Relaxed structures: In3P2As

The amount of Si in In3P2As was varied, by putting it in place of one As atom in cells of 54 and 30 atoms. In each cell the atoms and the lattice relaxed.

Si substituting for As in In3P2As (Imm2), 11.1% Si, spin-polarized, relaxed in r2SCAN:
{"group": "Imm2", "cell": {"a": 12.636, "b": 12.671, "c": 17.944}, "sites": [["As", "2a", 0, 0, 0.2503], ["As", "2a", 0, 0, 0.584], ["As", "4c", 0.1665, 0.5, 0.084], ["As", "4c", 0.1668, 0.5, 0.7506], ["As", "4c", 0.1677, 0.5, 0.4166], ["In", "2b", 0, 0.5, 0.3298], ["In", "2b", 0, 0.5, 0.6634], ["In", "2b", 0, 0.5, 0.9964], ["In", "4c", 0.1611, 0, 0.8308], ["In", "4c", 0.1667, 0, 0.4966], ["In", "4c", 0.1669, 0, 0.1627], ["In", "4d", 0, 0.166, 0.9994], ["In", "4d", 0, 0.1703, 0.3351], ["In", "4d", 0, 0.171, 0.6685], ["In", "8e", 0.1659, 0.3291, 0.835], ["In", "8e", 0.1668, 0.3293, 0.1682], ["In", "8e", 0.1673, 0.3299, 0.5018], ["P", "4d", 0, 0.3326, 0.9173], ["P", "4d", 0, 0.3326, 0.25], ["P", "4d", 0, 0.3328, 0.583], ["P", "8e", 0.166, 0.1679, 0.0833], ["P", "8e", 0.1669, 0.1675, 0.4166], ["P", "8e", 0.167, 0.1671, 0.7498], ["Si", "2a", 0, 0, 0.918]]}

Si substituting for As in In3P2As (Imm2), 11.1% Si, spin-polarized, relaxed in PBEsol:
{"group": "Imm2", "cell": {"a": 12.576, "b": 12.614, "c": 17.863}, "sites": [["As", "2a", 0, 0, 0.4158], ["As", "2a", 0, 0, 0.7497], ["As", "4c", 0.1665, 0.5, 0.9159], ["As", "4c", 0.1669, 0.5, 0.2493], ["As", "4c", 0.168, 0.5, 0.5835], ["In", "2b", 0, 0.5, 0.0038], ["In", "2b", 0, 0.5, 0.3367], ["In", "2b", 0, 0.5, 0.6702], ["In", "4c", 0.1608, 0, 0.1693], ["In", "4c", 0.1667, 0, 0.5035], ["In", "4c", 0.1669, 0, 0.8375], ["In", "4d", 0, 0.1661, 0.0006], ["In", "4d", 0, 0.1705, 0.6648], ["In", "4d", 0, 0.1713, 0.3315], ["In", "8e", 0.1658, 0.3289, 0.1649], ["In", "8e", 0.1668, 0.3291, 0.8317], ["In", "8e", 0.1674, 0.3299, 0.4982], ["P", "4d", 0, 0.3324, 0.0827], ["P", "4d", 0, 0.3326, 0.75], ["P", "4d", 0, 0.3329, 0.4171], ["P", "8e", 0.1658, 0.168, 0.9168], ["P", "8e", 0.167, 0.1676, 0.5834], ["P", "8e", 0.167, 0.167, 0.2501], ["Si", "2a", 0, 0, 0.0819]]}

Si substituting for As in In3P2As (Imm2), 20% Si, relaxed in r2SCAN:
30
Lattice="-6.3156 6.3336 -2.9997 6.3156 6.3336 2.9997 8.4092 0 -5.9747" pbc="T T T"
P 4.197 4.202 -7.474
P 4.197 8.465 -7.474
In -0.008 6.334 -6.057
In 4.205 6.334 -6.058
P 6.316 2.126 -4.478
As -2.121 6.334 -4.488
As 2.099 6.334 -4.478
As 6.303 6.334 -4.467
As 10.524 6.334 -4.475
P 6.316 10.541 -4.478
In -2.104 4.173 -2.965
In 2.09 4.167 -2.966
In -2.104 8.494 -2.965
In 2.09 8.5 -2.966
In 6.303 4.173 -2.946
In 10.531 4.181 -2.947
In 6.303 8.495 -2.946
In 10.531 8.486 -2.947
P -0.004 4.212 -1.487
P 4.189 4.216 -1.494
P 8.417 4.223 -1.492
P 8.417 8.444 -1.492
P -0.004 8.456 -1.487
P 4.189 8.451 -1.494
In 0.003 6.334 -0.064
In 0.01 2.104 -0.007
In 4.277 6.334 -0.038
In 8.357 6.334 -0.026
In 0.01 10.563 -0.007
Si 6.306 6.334 1.524

Si substituting for As in In3P2As (Imm2), 20% Si, relaxed in PBEsol:
30
Lattice="-6.2856 6.3036 -2.9865 6.2856 6.3036 2.9865 8.3685 0 -5.9467" pbc="T T T"
P 4.175 4.181 -7.441
P 4.175 8.426 -7.441
In -0.008 6.304 -6.031
In 4.185 6.304 -6.034
P 6.288 2.117 -4.458
As -2.113 6.304 -4.469
As 2.089 6.304 -4.456
As 10.475 6.304 -4.454
P 6.288 10.49 -4.458
As 6.272 6.304 -4.445
In 2.079 4.144 -2.952
In -2.094 4.152 -2.951
In -2.094 8.455 -2.951
In 2.079 8.463 -2.952
In 6.272 4.15 -2.93
In 10.481 4.16 -2.932
In 10.481 8.447 -2.932
In 6.272 8.457 -2.93
P -0.005 4.19 -1.479
P 4.168 4.197 -1.486
P 8.377 4.205 -1.485
P -0.005 8.417 -1.479
P 4.168 8.41 -1.486
P 8.377 8.402 -1.485
In 0.003 6.304 -0.066
In 0.009 2.097 -0.006
In 4.258 6.304 -0.039
In 8.315 6.304 -0.027
In 0.009 10.51 -0.006
Si 6.276 6.304 1.52
